Monoclinic K3NaN4Br2 from first principles

K3NaN4Br2 was derived from K2N2Cl (C2/m) by replacing 25% of the K by Na in an ordered pattern, then replacing Cl by Br.

The geometry is from r2SCAN (500 eV cutoff) under symmetry constraints. Values from the hybrid HSE06, PBEsol and the machine-learned potential PET-MAD-S 1.6 follow a separate relaxation.

Computing times, on virtual CPUs of a shared AMD EPYC server
Method | k-points | One run
r2SCAN | 8×5×8 | 2.9 min on 1 CPU
PBEsol | 8×5×8 | 92 s on 1 CPU
r2SCAN+SOC | 8×5×8 | 2.8 min on 4 CPUs
HSEsol | 8×5×8 | 86 s on 8 CPUs
HSE06 | 8×5×8 | 95 s on 8 CPUs
PET-MAD-S 1.6 | n/a | 1.1 s on 1 CPU
One run is the wall time to compute the 10-atom cell from scratch, at fixed geometry with those k-points, plus any analysis of its bands, orbitals and charges, which differs between methods.

The formation energy's elemental references include the Br2 molecule. HSE06 tends to make a metal's bands too wide and its moments too large, so a GGA is often nearer to measurement. The density of states is a broadened average over interpolated bands, and can be 20% or more from the value at the Fermi level itself.

The crystal is monoclinic (Cm). Its primitive cell in POSCAR format:
K3NaN4Br2
1.0
0 4.2474 0
-7.5262 0 -0.0093
0.7477 -2.1237 7.3974
N Br Na K
4 2 1 3
Direct
0.2725 0.8421 0.5449
0.7764 0.3073 0.5528
0.2305 0.7016 0.4611
0.7347 0.168 0.4693
0.9896 0.012 0.9792
0.4941 0.481 0.9881
0.3719 0.1282 0.7438
0.8644 0.6436 0.7288
0.1376 0.3605 0.2752
0.6283 0.8558 0.2567

Property | r2SCAN | HSE06 | PBEsol | PET-MAD-S 1.6
Formation energy (eV/atom) | −0.859 | −0.670 | −0.770 | −0.913
Volume per atom (Å³) | 23.64 | 24.72 | 23.22 | 23.93
Bulk modulus (GPa) | n/a | n/a | 18 | 17
Density of states at E_F (states/eV per atom) | 0.55 | 0.33 | 0.56 | n/a
Shear modulus (GPa) | n/a | n/a | 9 | 10
Debye temperature from elasticity (K) | n/a | n/a | 216 | 236
Highest phonon at Γ (cm⁻¹) | 1927 | n/a | 1892 | 1941

It has no band gap in r2SCAN, and the states at the Fermi level are mainly N p. It has none in HSEsol or HSE06 either.

At 0 K, r2SCAN finds no imaginary vibration at the zone centre.